Relaxed structures: MgZn3Se3Te

In MgZn3Se3Te, every Zn atom was replaced by Cd or Hg. Each began in the structure of MgZn3Se3Te, and the atoms and the lattice relaxed within its symmetry.

MgCd3Se3Te (P3m1), relaxed in PBEsol (VASP):
{"group": "P3m1", "cell": {"a": 4.361, "c": 14.164}, "sites": [["Cd", "1a", 0, 0, 0.2623], ["Cd", "1c", "2/3", "1/3", 0.5075], ["Cd", "1c", "2/3", "1/3", 0.9851], ["Mg", "1a", 0, 0, 0.7436], ["Se", "1a", 0, 0, 0.4482], ["Se", "1a", 0, 0, 0.9256], ["Se", "1c", "2/3", "1/3", 0.6942], ["Te", "1c", "2/3", "1/3", 0.1836]]}

MgCd3Se3Te (P3m1), held on the lattice of MgZn3Se3Te, relaxed in PBEsol (VASP):
{"group": "P3m1", "cell": {"a": 4.113, "c": 13.498}, "sites": [["Cd", "1a", 0, 0, 0.2652], ["Cd", "1c", "2/3", "1/3", 0.5113], ["Cd", "1c", "2/3", "1/3", 0.9835], ["Mg", "1a", 0, 0, 0.7406], ["Se", "1a", 0, 0, 0.45], ["Se", "1a", 0, 0, 0.9215], ["Se", "1c", "2/3", "1/3", 0.6979], ["Te", "1c", "2/3", "1/3", 0.1801]]}
